Relaxed structures: Sc2VO5

In Sc2VO5, one V atom in 5 (4-fold site) was replaced by Al, Ga or Ta. All runs used one cell of 40 atoms, in which the atoms and the lattice relaxed.

Sc2VO5 (I-4), spin-polarized, relaxed in HSE06:
{"group": "I-4", "cell": {"a": 7.765, "c": 14.52}, "sites": [["O", "2c", 0, 0.5, 0.25], ["O", "4f", 0, 0.5, 0.0756], ["O", "4f", 0, 0.5, 0.6139], ["O", "8g", 0.0736, 0.1622, 0.9309], ["O", "8g", 0.0843, 0.1915, 0.2217], ["O", "8g", 0.0928, 0.2471, 0.7531], ["O", "8g", 0.108, 0.1615, 0.4081], ["O", "8g", 0.1893, 0.2405, 0.5773], ["Sc", "4e", 0, 0, 0.3099], ["Sc", "8g", 0.049, 0.7039, 0.5092], ["Sc", "8g", 0.1299, 0.6782, 0.1736], ["V", "2a", 0, 0, 0], ["V", "8g", 0.1033, 0.705, 0.8331]]}

Sc2VO5 (I-4), spin-polarized, relaxed in HSE12:
{"group": "I-4", "cell": {"a": 7.751, "c": 14.496}, "sites": [["O", "2c", 0, 0.5, 0.25], ["O", "4f", 0, 0.5, 0.0757], ["O", "4f", 0, 0.5, 0.6139], ["O", "8g", 0.0736, 0.1619, 0.931], ["O", "8g", 0.0844, 0.1912, 0.2216], ["O", "8g", 0.0928, 0.2474, 0.7532], ["O", "8g", 0.108, 0.1616, 0.4082], ["O", "8g", 0.1891, 0.2406, 0.5774], ["Sc", "4e", 0, 0, 0.3101], ["Sc", "8g", 0.0493, 0.704, 0.5092], ["Sc", "8g", 0.1295, 0.6783, 0.1734], ["V", "2a", 0, 0, 0], ["V", "8g", 0.1031, 0.705, 0.833]]}

Al substituting for V (4-fold site) in Sc2VO5 (I-4), 1 in 5, spin-polarized, relaxed in r2SCAN:
{"group": "I-4", "cell": {"a": 7.723, "c": 14.447}, "sites": [["Al", "2a", 0, 0, 0], ["O", "2c", 0, 0.5, 0.25], ["O", "4f", 0, 0.5, 0.0736], ["O", "4f", 0, 0.5, 0.6178], ["O", "8g", 0.0764, 0.1722, 0.9271], ["O", "8g", 0.0851, 0.1874, 0.2174], ["O", "8g", 0.0939, 0.2514, 0.7497], ["O", "8g", 0.0994, 0.1612, 0.4081], ["O", "8g", 0.1897, 0.2479, 0.5755], ["Sc", "4e", 0, 0, 0.309], ["Sc", "8g", 0.0628, 0.6997, 0.5124], ["Sc", "8g", 0.1323, 0.6818, 0.1714], ["V", "8g", 0.0926, 0.7143, 0.8393]]}

Al substituting for V (4-fold site) in Sc2VO5 (I-4), 1 in 5, spin-polarized, relaxed in PBEsol:
{"group": "I-4", "cell": {"a": 7.693, "c": 14.373}, "sites": [["Al", "2a", 0, 0, 0], ["O", "2c", 0, 0.5, 0.25], ["O", "4f", 0, 0.5, 0.0729], ["O", "4f", 0, 0.5, 0.6217], ["O", "8g", 0.0772, 0.1734, 0.9265], ["O", "8g", 0.086, 0.1885, 0.2169], ["O", "8g", 0.0943, 0.2496, 0.7487], ["O", "8g", 0.0982, 0.1612, 0.4077], ["O", "8g", 0.1907, 0.2483, 0.5737], ["Sc", "4e", 0, 0, 0.3078], ["Sc", "8g", 0.0614, 0.701, 0.5122], ["Sc", "8g", 0.1333, 0.6817, 0.172], ["V", "8g", 0.092, 0.713, 0.8398]]}

Al substituting for V (4-fold site) in Sc2VO5 (I-4), 1 in 5, spin-polarized, relaxed in HSE06:
{"group": "I-4", "cell": {"a": 7.71, "c": 14.414}, "sites": [["Al", "2a", 0, 0, 0], ["O", "2c", 0, 0.5, 0.25], ["O", "4f", 0, 0.5, 0.0736], ["O", "4f", 0, 0.5, 0.6172], ["O", "8g", 0.0752, 0.1721, 0.9265], ["O", "8g", 0.0857, 0.1866, 0.2174], ["O", "8g", 0.0941, 0.252, 0.7497], ["O", "8g", 0.0997, 0.1619, 0.408], ["O", "8g", 0.1886, 0.2487, 0.5759], ["Sc", "4e", 0, 0, 0.3094], ["Sc", "8g", 0.0632, 0.6997, 0.5123], ["Sc", "8g", 0.1317, 0.6821, 0.1712], ["V", "8g", 0.0931, 0.7144, 0.8392]]}

Al substituting for V (4-fold site) in Sc2VO5 (I-4), 1 in 5, spin-polarized, relaxed in HSE12:
{"group": "I-4", "cell": {"a": 7.696, "c": 14.388}, "sites": [["Al", "2a", 0, 0, 0], ["O", "2c", 0, 0.5, 0.25], ["O", "4f", 0, 0.5, 0.0736], ["O", "4f", 0, 0.5, 0.6172], ["O", "8g", 0.075, 0.1721, 0.9265], ["O", "8g", 0.086, 0.1863, 0.2174], ["O", "8g", 0.0942, 0.2521, 0.7497], ["O", "8g", 0.0996, 0.1621, 0.4081], ["O", "8g", 0.1882, 0.2487, 0.5761], ["Sc", "4e", 0, 0, 0.3097], ["Sc", "8g", 0.0636, 0.6998, 0.5122], ["Sc", "8g", 0.1313, 0.6822, 0.1711], ["V", "8g", 0.0932, 0.7142, 0.839]]}

Ga substituting for V (4-fold site) in Sc2VO5 (I-4), 1 in 5, spin-polarized, relaxed in r2SCAN:
{"group": "I-4", "cell": {"a": 7.733, "c": 14.48}, "sites": [["Ga", "2a", 0, 0, 0], ["O", "2c", 0, 0.5, 0.25], ["O", "4f", 0, 0.5, 0.073], ["O", "4f", 0, 0.5, 0.6188], ["O", "8g", 0.0815, 0.1779, 0.9246], ["O", "8g", 0.0851, 0.1875, 0.2172], ["O", "8g", 0.0938, 0.2509, 0.7487], ["O", "8g", 0.0975, 0.1605, 0.408], ["O", "8g", 0.1919, 0.2507, 0.5744], ["Sc", "4e", 0, 0, 0.3084], ["Sc", "8g", 0.0636, 0.6996, 0.513], ["Sc", "8g", 0.1329, 0.681, 0.1713], ["V", "8g", 0.0945, 0.7127, 0.8386]]}

Ga substituting for V (4-fold site) in Sc2VO5 (I-4), 1 in 5, spin-polarized, relaxed in PBEsol:
{"group": "I-4", "cell": {"a": 7.704, "c": 14.406}, "sites": [["Ga", "2a", 0, 0, 0], ["O", "2c", 0, 0.5, 0.25], ["O", "4f", 0, 0.5, 0.0723], ["O", "4f", 0, 0.5, 0.6229], ["O", "8g", 0.082, 0.1794, 0.9241], ["O", "8g", 0.086, 0.1886, 0.2166], ["O", "8g", 0.0944, 0.2491, 0.7479], ["O", "8g", 0.0963, 0.1606, 0.4076], ["O", "8g", 0.192, 0.2507, 0.5727], ["Sc", "4e", 0, 0, 0.3073], ["Sc", "8g", 0.0625, 0.7009, 0.5127], ["Sc", "8g", 0.1339, 0.6809, 0.1719], ["V", "8g", 0.0944, 0.7113, 0.839]]}

Ga substituting for V (4-fold site) in Sc2VO5 (I-4), 1 in 5, spin-polarized, relaxed in HSE06:
{"group": "I-4", "cell": {"a": 7.72, "c": 14.447}, "sites": [["Ga", "2a", 0, 0, 0], ["O", "2c", 0, 0.5, 0.25], ["O", "4f", 0, 0.5, 0.073], ["O", "4f", 0, 0.5, 0.6182], ["O", "8g", 0.0803, 0.1776, 0.9239], ["O", "8g", 0.0858, 0.1866, 0.2171], ["O", "8g", 0.0939, 0.2514, 0.7486], ["O", "8g", 0.098, 0.1613, 0.4079], ["O", "8g", 0.1903, 0.2511, 0.575], ["Sc", "4e", 0, 0, 0.3089], ["Sc", "8g", 0.0637, 0.6997, 0.5128], ["Sc", "8g", 0.1323, 0.6813, 0.1712], ["V", "8g", 0.0944, 0.713, 0.8385]]}

Ga substituting for V (4-fold site) in Sc2VO5 (I-4), 1 in 5, spin-polarized, relaxed in HSE12:
{"group": "I-4", "cell": {"a": 7.709, "c": 14.417}, "sites": [["Ga", "2a", 0, 0, 0], ["O", "2c", 0, 0.5, 0.25], ["O", "4f", 0, 0.5, 0.073], ["O", "4f", 0, 0.5, 0.618], ["O", "8g", 0.0797, 0.1773, 0.9238], ["O", "8g", 0.0857, 0.1865, 0.2171], ["O", "8g", 0.0944, 0.2513, 0.749], ["O", "8g", 0.098, 0.1612, 0.4081], ["O", "8g", 0.1916, 0.2516, 0.5751], ["Sc", "4e", 0, 0, 0.3087], ["Sc", "8g", 0.0633, 0.6999, 0.5126], ["Sc", "8g", 0.1322, 0.6816, 0.1714], ["V", "8g", 0.0941, 0.7129, 0.8387]]}

Ta substituting for V (4-fold site) in Sc2VO5 (I-4), 1 in 5, spin-polarized, relaxed in r2SCAN:
{"group": "I-4", "cell": {"a": 7.79, "c": 14.603}, "sites": [["O", "2c", 0, 0.5, 0.25], ["O", "4f", 0, 0.5, 0.0744], ["O", "4f", 0, 0.5, 0.6161], ["O", "8g", 0.0834, 0.1916, 0.2205], ["O", "8g", 0.0863, 0.1722, 0.9253], ["O", "8g", 0.0923, 0.2461, 0.7503], ["O", "8g", 0.1027, 0.1591, 0.408], ["O", "8g", 0.1955, 0.2475, 0.5743], ["Sc", "4e", 0, 0, 0.3083], ["Sc", "8g", 0.05, 0.7044, 0.5101], ["Sc", "8g", 0.1332, 0.6771, 0.1742], ["Ta", "2a", 0, 0, 0], ["V", "8g", 0.1003, 0.7045, 0.8332]]}

Ta substituting for V (4-fold site) in Sc2VO5 (I-4), 1 in 5, spin-polarized, relaxed in PBEsol:
{"group": "I-4", "cell": {"a": 7.767, "c": 14.498}, "sites": [["O", "2c", 0, 0.5, 0.25], ["O", "4f", 0, 0.5, 0.0726], ["O", "4f", 0, 0.5, 0.6238], ["O", "8g", 0.0846, 0.1923, 0.2194], ["O", "8g", 0.0852, 0.1745, 0.9251], ["O", "8g", 0.0943, 0.2431, 0.75], ["O", "8g", 0.1013, 0.1594, 0.4073], ["O", "8g", 0.1941, 0.2471, 0.5724], ["Sc", "4e", 0, 0, 0.3068], ["Sc", "8g", 0.0502, 0.7062, 0.5098], ["Sc", "8g", 0.1341, 0.6776, 0.1747], ["Ta", "2a", 0, 0, 0], ["V", "8g", 0.1025, 0.7019, 0.8334]]}

Ta substituting for V (4-fold site) in Sc2VO5 (I-4), 1 in 5, spin-polarized, relaxed in HSE06:
{"group": "I-4", "cell": {"a": 7.778, "c": 14.584}, "sites": [["O", "2c", 0, 0.5, 0.25], ["O", "4f", 0, 0.5, 0.0745], ["O", "4f", 0, 0.5, 0.6152], ["O", "8g", 0.0838, 0.1915, 0.221], ["O", "8g", 0.086, 0.1712, 0.9249], ["O", "8g", 0.0919, 0.2467, 0.7504], ["O", "8g", 0.1028, 0.1593, 0.4082], ["O", "8g", 0.1957, 0.2489, 0.5747], ["Sc", "4e", 0, 0, 0.3086], ["Sc", "8g", 0.0499, 0.7044, 0.51], ["Sc", "8g", 0.1324, 0.6769, 0.174], ["Ta", "2a", 0, 0, 0], ["V", "8g", 0.1005, 0.7043, 0.8327]]}

Ta substituting for V (4-fold site) in Sc2VO5 (I-4), 1 in 5, spin-polarized, relaxed in HSE12:
{"group": "I-4", "cell": {"a": 7.764, "c": 14.561}, "sites": [["O", "2c", 0, 0.5, 0.25], ["O", "4f", 0, 0.5, 0.0746], ["O", "4f", 0, 0.5, 0.6152], ["O", "8g", 0.0838, 0.1913, 0.2209], ["O", "8g", 0.086, 0.171, 0.9248], ["O", "8g", 0.0919, 0.247, 0.7504], ["O", "8g", 0.1028, 0.1594, 0.4082], ["O", "8g", 0.1958, 0.2492, 0.5747], ["Sc", "4e", 0, 0, 0.3087], ["Sc", "8g", 0.0502, 0.7044, 0.51], ["Sc", "8g", 0.1321, 0.6769, 0.1739], ["Ta", "2a", 0, 0, 0], ["V", "8g", 0.1002, 0.7044, 0.8326]]}
